Relaxed structures: Ti3HfCN3

In Ti3HfCN3, one Hf atom in 4 was replaced by Zr or Bi. All runs used one cell of 32 atoms, in which the atoms and the lattice relaxed.

Ti3HfCN3 (R3m), relaxed in r2SCAN:
{"group": "R3m", "cell": {"a": 3.074, "c": 29.978}, "sites": [["C", "3a", 0, 0, 0.8761], ["Hf", "3a", 0, 0, 0.7495], ["N", "3a", 0, 0, 0.1264], ["N", "3a", 0, 0, 0.3721], ["N", "3a", 0, 0, 0.6252], ["Ti", "3a", 0, 0, 0.2498], ["Ti", "3a", 0, 0, 0.5032], ["Ti", "3a", 0, 0, 0.9977]]}

Ti3HfCN3 (R3m), relaxed in PBEsol:
{"group": "R3m", "cell": {"a": 3.052, "c": 29.78}, "sites": [["C", "3a", 0, 0, 0.1238], ["Hf", "3a", 0, 0, 0.2505], ["N", "3a", 0, 0, 0.375], ["N", "3a", 0, 0, 0.6283], ["N", "3a", 0, 0, 0.873], ["Ti", "3a", 0, 0, 0.0023], ["Ti", "3a", 0, 0, 0.4971], ["Ti", "3a", 0, 0, 0.75]]}

Zr substituting for Hf in Ti3HfCN3 (R3m), 1 in 4, relaxed in r2SCAN:
{"group": "R3m", "cell": {"a": 6.151, "c": 30.016}, "sites": [["C", "3a", 0, 0, 0.376], ["C", "9b", 0.0003, 0.5002, 0.3762], ["Hf", "9b", 0.1667, 0.3335, 0.5829], ["N", "3a", 0, 0, 0.1252], ["N", "3a", 0, 0, 0.6263], ["N", "3a", 0, 0, 0.8722], ["N", "9b", 0.0036, 0.5018, 0.627], ["N", "9b", 0.1669, 0.3337, 0.4585], ["N", "9b", 0.1689, 0.3377, 0.2049], ["Ti", "3a", 0, 0, 0.0032], ["Ti", "3a", 0, 0, 0.4977], ["Ti", "3a", 0, 0, 0.7498], ["Ti", "9b", 0.0001, 0.5001, 0.7498], ["Ti", "9b", 0.0004, 0.5002, 0.0032], ["Ti", "9b", 0.1671, 0.3341, 0.8311], ["Zr", "3a", 0, 0, 0.2492]]}

Zr substituting for Hf in Ti3HfCN3 (R3m), 1 in 4, relaxed in PBEsol:
{"group": "R3m", "cell": {"a": 6.106, "c": 29.817}, "sites": [["C", "3a", 0, 0, 0.3761], ["C", "9b", 0.0003, 0.5002, 0.3762], ["Hf", "9b", 0.1667, 0.3334, 0.5829], ["N", "3a", 0, 0, 0.125], ["N", "3a", 0, 0, 0.627], ["N", "3a", 0, 0, 0.8717], ["N", "9b", 0.0031, 0.5015, 0.6275], ["N", "9b", 0.1669, 0.3337, 0.4582], ["N", "9b", 0.1685, 0.337, 0.2045], ["Ti", "3a", 0, 0, 0.003], ["Ti", "3a", 0, 0, 0.4976], ["Ti", "3a", 0, 0, 0.75], ["Ti", "9b", 0.0001, 0.5001, 0.75], ["Ti", "9b", 0.0003, 0.5002, 0.0029], ["Ti", "9b", 0.167, 0.334, 0.8311], ["Zr", "3a", 0, 0, 0.2493]]}

Bi substituting for Hf in Ti3HfCN3 (R3m), 1 in 4, relaxed in r2SCAN:
{"group": "R3m", "cell": {"a": 6.213, "c": 30.192}, "sites": [["Bi", "3a", 0, 0, 0.7492], ["C", "3a", 0, 0, 0.6242], ["C", "9b", 0.1671, 0.3342, 0.9567], ["Hf", "9b", 0.0011, 0.5005, 0.7508], ["N", "3a", 0, 0, 0.1279], ["N", "3a", 0, 0, 0.3739], ["N", "3a", 0, 0, 0.8744], ["N", "9b", 0.0017, 0.5009, 0.8753], ["N", "9b", 0.0183, 0.5091, 0.1301], ["N", "9b", 0.1762, 0.3524, 0.705], ["Ti", "3a", 0, 0, 0.2497], ["Ti", "3a", 0, 0, 0.506], ["Ti", "3a", 0, 0, 0.9944], ["Ti", "9b", 0.0007, 0.5003, 0.2499], ["Ti", "9b", 0.0041, 0.5021, 0.9954], ["Ti", "9b", 0.1711, 0.3421, 0.8367]]}

Bi substituting for Hf in Ti3HfCN3 (R3m), 1 in 4, relaxed in PBEsol:
{"group": "R3m", "cell": {"a": 6.165, "c": 30.009}, "sites": [["Bi", "3a", 0, 0, 0.2494], ["C", "3a", 0, 0, 0.124], ["C", "9b", 0.1672, 0.3344, 0.4566], ["Hf", "9b", 0.0012, 0.5006, 0.2507], ["N", "3a", 0, 0, 0.3747], ["N", "3a", 0, 0, 0.6284], ["N", "3a", 0, 0, 0.8732], ["N", "9b", 0.0019, 0.501, 0.3756], ["N", "9b", 0.0175, 0.5087, 0.6307], ["N", "9b", 0.176, 0.3521, 0.2042], ["Ti", "3a", 0, 0, 0.006], ["Ti", "3a", 0, 0, 0.4943], ["Ti", "3a", 0, 0, 0.7496], ["Ti", "9b", 0.0008, 0.5004, 0.7498], ["Ti", "9b", 0.0041, 0.502, 0.4958], ["Ti", "9b", 0.1709, 0.3419, 0.3367]]}
